Crystal record: YAlGa6N8 (C2/m)

YAlGa6N8 was derived from YInGa6N8 (C2/m; itself made from YSc3N4 by substitution) by replacing In by Al.

The geometry is from r2SCAN (our DFT code, 500 eV cutoff) under symmetry constraints. Single-point runs followed with the hybrid PBE0+D3(BJ) (our DFT code). Values from PBEsol (our DFT code) follow a separate relaxation.

Computing times, on virtual CPUs of a shared Intel Xeon (Granite Rapids) server
Method | k-points | One run
r2SCAN (our DFT code) | 6×6×3 | 2.4 min on 1 CPU
r2SCAN (VASP) | 6×6×3 | not given
PBEsol (our DFT code) | 6×6×3 | 76 s on 1 CPU
PBE0+D3(BJ) (our DFT code) | 4×4×2 | 3.7 min on 2 CPUs
One run is the wall time to compute the 16-atom cell from scratch, at fixed geometry with those k-points, plus any analysis of its bands, orbitals and charges, which differs between methods.

A machine-learned potential finds that this structure, once disturbed, distorts and gains at least 70 meV per atom.

The crystal is monoclinic (C2/m). Its primitive cell in POSCAR format:
YAlGa6N8
1.0
4.7219 -2.2218 -0.0125
4.7219 2.2218 -0.0125
-3.8399 0 7.6503
N Ga Y Al
8 6 1 1
Direct
0.5 0.5 0
0.7501 0.7501 0.8751
0.0029 0.0029 0.774
0.2691 0.2691 0.635
0.5 0.5 0.5
0.7309 0.7309 0.365
0.9971 0.9971 0.226
0.2499 0.2499 0.1249
0.2534 0.2534 0.8812
0.5033 0.5033 0.7601
0.7527 0.7527 0.6323
0.2473 0.2473 0.3677
0.4967 0.4967 0.2399
0.7466 0.7466 0.1188
0 0 0.5
0 0 0

Method | Band gap (eV) | Formation energy (eV/atom) | Volume per atom (Å³) | Harmonic-mean electron mass (m_e)
r2SCAN | 0.59 | −0.474 | 10.02 | 0.217
PBE0+D3(BJ) | 2.07 | n/a | n/a | n/a
PBEsol | 0.03 | −0.445 | 10.00 | n/a

In r2SCAN the gap is indirect; the valence edge is mainly N p; the conduction edge is mainly Ga s. In VASP, r2SCAN gives a formation energy of −0.514 eV/atom. The tight-binding model GFN1-xTB disagrees on the volume per atom, giving 10.74 Å³.

At 0 K, PBEsol finds it unstable against strain.